Orthorhombic Ca3In2Sn from first principles

The starting structure is a calculated one from the Alexandria database (agm005778515).

r2SCAN: meta-GGA DFT (our DFT code), gave the structure
HSE06: hybrid DFT (our DFT code), relaxed for itself

Computing times, on virtual CPUs of a shared AMD EPYC server
Method | k-points | One run
r2SCAN (our DFT code) | 7×7×9 | 56 s on 1 CPU
r2SCAN+rVV10 (our DFT code) | 7×7×9 | 50 s on 1 CPU
HSE06 (our DFT code) | 6×6×7 | 42 s on 6 CPUs
One run is the wall time to compute the 6-atom cell from scratch, at fixed geometry with those k-points, plus any analysis of its bands, orbitals and charges, which differs between methods.

The plasma energy is the unscreened one, from the bands' slopes on the Fermi surface, which was sampled on a fine grid of its own, and not on the k-mesh. It is not the plasmon's energy, which is shifted by transitions between bands. Among metals that have been measured, Drude fits to optical data mostly come within 10% of such values for simple and noble metals. They are up to about 40% lower for transition metals and their compounds, and lower still for strongly correlated ones. The mean over directions is a root mean square. The product ρλ of resistivity and mean free path follows from the Fermi surface alone, which was sampled on a fine grid of its own, and not on the k-mesh. It assumes one mean free path λ for all electrons, and gives neither ρ nor λ by itself. The smaller it is, the less resistivity a thin film's or wire's surfaces add. As a guide to real films it is rough: among metals that have been measured, fits to resistivity against thickness match it for some, and are larger for most, at times tenfold. The mean over directions is a harmonic one. HSE06 tends to make a metal's bands too wide and its moments too large, so a GGA is often nearer to measurement.

The crystal is orthorhombic, Cmmm (No. 65), with a = 5.460 Å, b = 16.775 Å, c = 3.711 Å. Its sites are Ca 2a (0, 0, 0), 4i (0, 0.3410, 0); In 4j (0, 0.1801, 1/2); Sn 2c (0, 1/2, 1/2).

Property | r2SCAN | HSE06
Formation energy (eV/atom) | −0.619 | −0.538
Volume per atom (Å³) | 28.32 | 28.77
Drude plasma energy (mean over directions), in eV | 4.20 | n/a
Resistivity times mean free path, ρλ (mean over directions), in 10⁻¹⁶ Ω m² | 26.1 | n/a

It has no band gap in r2SCAN. It has none in HSE06 either. r2SCAN-L in the program VASP has no result, as it failed a test of convergence.

At 0 K, PBEsol in our DFT code finds an imaginary vibration in a supercell of 96 atoms, which may only come from too few k-points, though HSE06 finds no imaginary vibration at the zone centre.